Cubic La3YO from first principles

La3YO was derived from La3InO (Pm-3m) by replacing In by Y.

We optimised the atoms and lattice with plane-wave r2SCAN in our DFT code, keeping the symmetry. For comparison we relaxed it with the hybrid HSE06 (our DFT code).

Computing times, on virtual CPUs of a shared AMD EPYC server
Method | k-points | One run
r2SCAN (our DFT code) | 7×7×7 | 20 s on 1 CPU
r2SCAN+SOC (our DFT code) | 7×7×7 | 32 s on 1 CPU
mBEEF (VASP) | 7×7×7 | not given
HSE06 (our DFT code) | 6×6×6 | 57 s on 2 CPUs
sX-LDA (VASP) | 6×6×6 | not given
One run is the wall time to compute the 5-atom cell from scratch, at fixed geometry with those k-points, plus any analysis of its bands, orbitals and charges, which differs between methods. sX-LDA (VASP) takes its exact exchange from every second k-point along each axis.

The plasma energy is the unscreened one, from the bands' slopes on the Fermi surface, which was sampled on a fine grid of its own, and not on the k-mesh. It is not the plasmon's energy, which is shifted by transitions between bands. Among metals that have been measured, Drude fits to optical data mostly come within 10% of such values for simple and noble metals. They are up to about 40% lower for transition metals and their compounds, and lower still for strongly correlated ones. The resistivity is only the part that phonons cause in a perfect, ordered crystal, by the Boltzmann equation with harmonic phonons and no thermal expansion. In tests, half of 74 compounds measured 1.1 to 2 times r2SCAN's value, or 1.2 to 2.1 times PBEsol's, in part from their defects. A quarter measured more, carbides often several times as much, and a few about a third less than was computed. Oxides are less sure: in IrO₂, both functionals give only about a quarter of a clean crystal's value. HSE06 tends to make a metal's bands too wide and its moments too large, so a GGA is often nearer to measurement.

Property | r2SCAN | HSE06
Formation energy (eV/atom) | −1.236 | −1.153
Volume per atom (Å³) | 28.01 | 28.06
Resistivity from phonons at 300 K (mean over directions), in μΩ cm | 37.4 | n/a
Drude plasma energy (mean over directions), in eV | 4.03 | n/a

It has no band gap in r2SCAN, and the states at the Fermi level are mainly La d and Y d. It has none in HSE06 or sX-LDA either.

At 0 K, r2SCAN finds no imaginary vibration in a supercell of 40 atoms.

{"space_group": "Pm-3m (No. 221)", "abc_angstrom": [5.193, 5.193, 5.193], "angles": [90, 90, 90], "sites": [["O", "1b", 0.5, 0.5, 0.5], ["Y", "1a", 0, 0, 0], ["La", "3c", 0, 0.5, 0.5]]}